Relaxed structures: RuFeIr4

One point defect at a time was put into RuFeIr4: Ir vacancy (next to 1 Fe, 7 Ir and 4 Ru); Ru-on-Ir antisite (next to 4 Fe, 7 Ir and 1 Ru). The perfect cell has 36 atoms. Its lattice was held, and the atoms relaxed.

A neutral Ir vacancy (next to 1 Fe, 7 Ir and 4 Ru) in RuFeIr4 (Pmmm), 36-atom cell, spin-polarized, relaxed in r2SCAN:
{"group": "Amm2", "cell": {"a": 8.096, "b": 7.593, "c": 16.141}, "sites": [["Fe", "2a", 0, 0, 0.0026], ["Fe", "2a", 0, 0, 0.499], ["Fe", "4c", 0.3293, 0, 0.501], ["Fe", "4c", 0.3325, 0, 0.0006], ["Ir", "2a", 0, 0, 0.3318], ["Ir", "2a", 0, 0, 0.6655], ["Ir", "2a", 0, 0, 0.8343], ["Ir", "4c", 0.3298, 0, 0.8313], ["Ir", "4c", 0.3302, 0, 0.333], ["Ir", "4c", 0.334, 0, 0.6659], ["Ir", "4c", 0.3355, 0, 0.1661], ["Ir", "4e", 0.5, 0.2489, 0.9177], ["Ir", "4e", 0.5, 0.2496, 0.5814], ["Ir", "8f", 0.1624, 0.2464, 0.0835], ["Ir", "8f", 0.1664, 0.2482, 0.9187], ["Ru", "4e", 0.5, 0.2499, 0.2498], ["Ru", "8f", 0.1655, 0.2472, 0.2496]]}

A neutral Ir vacancy (next to 1 Fe, 7 Ir and 4 Ru) in RuFeIr4 (Pmmm), 36-atom cell, spin-polarized, relaxed in PBEsol:
{"group": "Amm2", "cell": {"a": 8.04, "b": 7.527, "c": 15.999}, "sites": [["Fe", "2a", 0, 0, 0.0007], ["Fe", "2a", 0, 0, 0.4988], ["Fe", "4c", 0.3282, 0, 0.5013], ["Fe", "4c", 0.3314, 0, 0.0012], ["Ir", "2a", 0, 0, 0.3334], ["Ir", "2a", 0, 0, 0.665], ["Ir", "2a", 0, 0, 0.8347], ["Ir", "4c", 0.3308, 0, 0.8322], ["Ir", "4c", 0.3315, 0, 0.3335], ["Ir", "4c", 0.3334, 0, 0.6655], ["Ir", "4c", 0.3339, 0, 0.1653], ["Ir", "4e", 0.5, 0.2489, 0.9188], ["Ir", "4e", 0.5, 0.2494, 0.5806], ["Ir", "8f", 0.1628, 0.2458, 0.0824], ["Ir", "8f", 0.1663, 0.2488, 0.9196], ["Ru", "4e", 0.5, 0.2499, 0.2497], ["Ru", "8f", 0.165, 0.2468, 0.2495]]}

A neutral Ru-on-Ir antisite (next to 4 Fe, 7 Ir and 1 Ru) in RuFeIr4 (Pmmm), 36-atom cell, spin-polarized, relaxed in r2SCAN:
{"group": "Amm2", "cell": {"a": 8.096, "b": 7.593, "c": 16.141}, "sites": [["Fe", "4d", 0, 0.2499, 0.75], ["Fe", "8f", 0.3332, 0.2496, 0.75], ["Ir", "2b", 0.5, 0, 0.1698], ["Ir", "2b", 0.5, 0, 0.6683], ["Ir", "2b", 0.5, 0, 0.8318], ["Ir", "4c", 0.1666, 0, 0.6682], ["Ir", "4c", 0.1667, 0, 0.8318], ["Ir", "4c", 0.1672, 0, 0.1686], ["Ir", "4c", 0.1684, 0, 0.3316], ["Ir", "4d", 0, 0.2495, 0.0834], ["Ir", "4d", 0, 0.2496, 0.4162], ["Ir", "8f", 0.3336, 0.2496, 0.0835], ["Ir", "8f", 0.3342, 0.2485, 0.4158], ["Ru", "2b", 0.5, 0, 0.3328], ["Ru", "2b", 0.5, 0, 0.5], ["Ru", "2b", 0.5, 0, 0.9996], ["Ru", "4c", 0.1659, 0, 0.0004], ["Ru", "4c", 0.1667, 0, 0.5]]}

A neutral Ru-on-Ir antisite (next to 4 Fe, 7 Ir and 1 Ru) in RuFeIr4 (Pmmm), 36-atom cell, spin-polarized, relaxed in PBEsol:
{"group": "Amm2", "cell": {"a": 8.04, "b": 7.527, "c": 15.999}, "sites": [["Fe", "4d", 0, 0.2499, 0.7501], ["Fe", "8f", 0.3336, 0.2499, 0.2501], ["Ir", "2b", 0.5, 0, 0.1706], ["Ir", "2b", 0.5, 0, 0.6693], ["Ir", "2b", 0.5, 0, 0.8308], ["Ir", "4c", 0.1665, 0, 0.6691], ["Ir", "4c", 0.1667, 0, 0.8308], ["Ir", "4c", 0.1669, 0, 0.1694], ["Ir", "4c", 0.1685, 0, 0.3308], ["Ir", "4d", 0, 0.2497, 0.4154], ["Ir", "4d", 0, 0.2497, 0.0842], ["Ir", "8f", 0.3336, 0.2497, 0.0843], ["Ir", "8f", 0.3341, 0.2488, 0.4151], ["Ru", "2b", 0.5, 0, 0.3314], ["Ru", "2b", 0.5, 0, 0.4999], ["Ru", "2b", 0.5, 0, 0.9996], ["Ru", "4c", 0.1662, 0, 0.0003], ["Ru", "4c", 0.1668, 0, 0.4999]]}
